Relaxed structures: Li2BaCd2Ge2

Films of Li2BaCd2Ge2 with (10-11) faces were cut to different thicknesses. Each has the bulk's composition, and bare surfaces. The in-plane lattice was held at the bulk's, and all atoms relaxed.

Li2BaCd2Ge2 (R-3m), relaxed in PBEsol (GPAW):
{"group": "R-3m", "cell": {"a": 4.546, "c": 25.916}, "sites": [["Ba", "3a", 0, 0, 0], ["Cd", "6c", 0, 0, 0.4392], ["Ge", "6c", 0, 0, 0.249], ["Li", "6c", 0, 0, 0.1433]]}

The (10-11) surface of Li2BaCd2Ge2 (R-3m), 7.8 Å film, relaxed in r2SCAN (VASP):
14
Lattice="4.5923 0 0 -2.2962 8.8521 0 0 0 20.3185" pbc="T T F"
Cd 2.296 2.631 6.336
Ge 0 1.764 7.128
Li 0 4.436 7.745
Ba 0 8.205 8.156
Li 2.296 3.073 8.961
Ge 2.296 5.777 9.056
Cd 0 1.773 9.895
Cd 0 5.265 10.424
Ge 2.296 1.261 11.262
Li 2.296 3.966 11.358
Ba 2.296 7.686 12.162
Li 0 2.602 12.574
Ge 0 5.274 13.19
Cd 2.296 4.407 13.983

The (10-11) surface of Li2BaCd2Ge2 (R-3m), 7.8 Å film, relaxed in PBEsol (GPAW):
14
Lattice="4.5457 0 0 -2.2728 8.7378 0 0 0 20.3185" pbc="T T F"
Cd 2.273 2.669 6.403
Ge 0 1.703 7.157
Li 0 4.378 7.739
Ba 0 8.114 8.19
Li 2.273 3.017 8.991
Ge 2.273 5.73 9.044
Cd 0 1.763 9.903
Cd 0 5.185 10.416
Ge 2.273 1.218 11.275
Li 2.273 3.931 11.328
Ba 2.273 7.571 12.128
Li 0 2.569 12.579
Ge 0 5.244 13.162
Cd 2.273 4.279 13.916

The (10-11) surface of Li2BaCd2Ge2 (R-3m), 11.7 Å film, relaxed in r2SCAN (VASP):
21
Lattice="4.5923 0 0 -2.2962 8.8521 0 0 0 24.2143" pbc="T T F"
Cd 2.296 2.938 6.631
Ge 0 1.764 7.047
Li 0 4.42 7.753
Ba 0 8.233 8.006
Ge 2.296 5.764 8.946
Li 2.296 3.159 9.243
Cd 0 1.743 9.767
Cd 0 5.234 10.377
Ge 2.296 1.204 11.127
Li 2.296 4.022 11.741
Ba 2.296 7.643 12.107
Li 0 2.412 12.473
Ge 0 5.229 13.088
Cd 2.296 1.2 13.837
Cd 2.296 4.691 14.447
Li 0 3.275 14.971
Ge 0 0.669 15.268
Ba 0 7.053 16.208
Li 2.296 2.014 16.462
Ge 2.296 4.67 17.168
Cd 0 3.496 17.584

The (10-11) surface of Li2BaCd2Ge2 (R-3m), 11.7 Å film, relaxed in PBEsol (GPAW):
21
Lattice="4.5457 0 0 -2.2728 8.7378 0 0 0 24.2143" pbc="T T F"
Cd 2.273 2.887 6.649
Ge 0 1.71 7.08
Li 0 4.373 7.752
Ba 0 8.146 8.08
Ge 2.273 5.742 8.988
Li 2.273 3.138 9.244
Cd 0 1.757 9.793
Cd 0 5.13 10.397
Ge 2.273 1.15 11.132
Li 2.273 3.957 11.733
Ba 2.273 7.544 12.107
Li 0 2.393 12.481
Ge 0 5.201 13.083
Cd 2.273 1.221 13.817
Cd 2.273 4.593 14.421
Li 0 3.212 14.97
Ge 0 0.608 15.227
Ba 0 6.942 16.134
Li 2.273 1.977 16.462
Ge 2.273 4.64 17.135
Cd 0 3.464 17.565
